Relaxed structures: BaPtSi3

In BaPtSi3, one Pt atom in 5 was replaced by Fe, Co or Ir. All runs used one cell of 25 atoms, in which the atoms and the lattice relaxed.

Fe substituting for Pt in BaPtSi3 (I4mm), 1 in 5, relaxed in PBEsol:
{"group": "I4", "cell": {"a": 9.722, "c": 9.993}, "sites": [["Ba", "2a", 0, 0, 0.7962], ["Ba", "8c", 0.1015, 0.3013, 0.301], ["Fe", "2a", 0, 0, 0.1547], ["Pt", "8c", 0.1031, 0.3007, 0.6502], ["Si", "2a", 0, 0, 0.392], ["Si", "4b", 0, 0.5, 0.0428], ["Si", "8c", 0.0924, 0.8142, 0.0493], ["Si", "8c", 0.0993, 0.7981, 0.541], ["Si", "8c", 0.101, 0.2999, 0.9028]]}

Co substituting for Pt in BaPtSi3 (I4mm), 1 in 5, relaxed in PBEsol:
{"group": "I4", "cell": {"a": 9.731, "c": 9.955}, "sites": [["Ba", "2a", 0, 0, 0.7969], ["Ba", "8c", 0.1013, 0.301, 0.3004], ["Co", "2a", 0, 0, 0.1525], ["Pt", "8c", 0.1027, 0.3005, 0.6507], ["Si", "2a", 0, 0, 0.3921], ["Si", "4b", 0, 0.5, 0.0426], ["Si", "8c", 0.0936, 0.8124, 0.0491], ["Si", "8c", 0.0988, 0.7995, 0.541], ["Si", "8c", 0.1006, 0.2996, 0.9036]]}

Ir substituting for Pt in BaPtSi3 (I4mm), 1 in 5, relaxed in PBEsol:
{"group": "I4", "cell": {"a": 9.786, "c": 9.984}, "sites": [["Ba", "2a", 0, 0, 0.7981], ["Ba", "8c", 0.1007, 0.3012, 0.3006], ["Ir", "2a", 0, 0, 0.1536], ["Pt", "8c", 0.1009, 0.3002, 0.6511], ["Si", "2a", 0, 0, 0.3981], ["Si", "4b", 0, 0.5, 0.0433], ["Si", "8c", 0.0974, 0.8044, 0.0449], ["Si", "8c", 0.0999, 0.7992, 0.5422], ["Si", "8c", 0.1009, 0.2997, 0.9037]]}
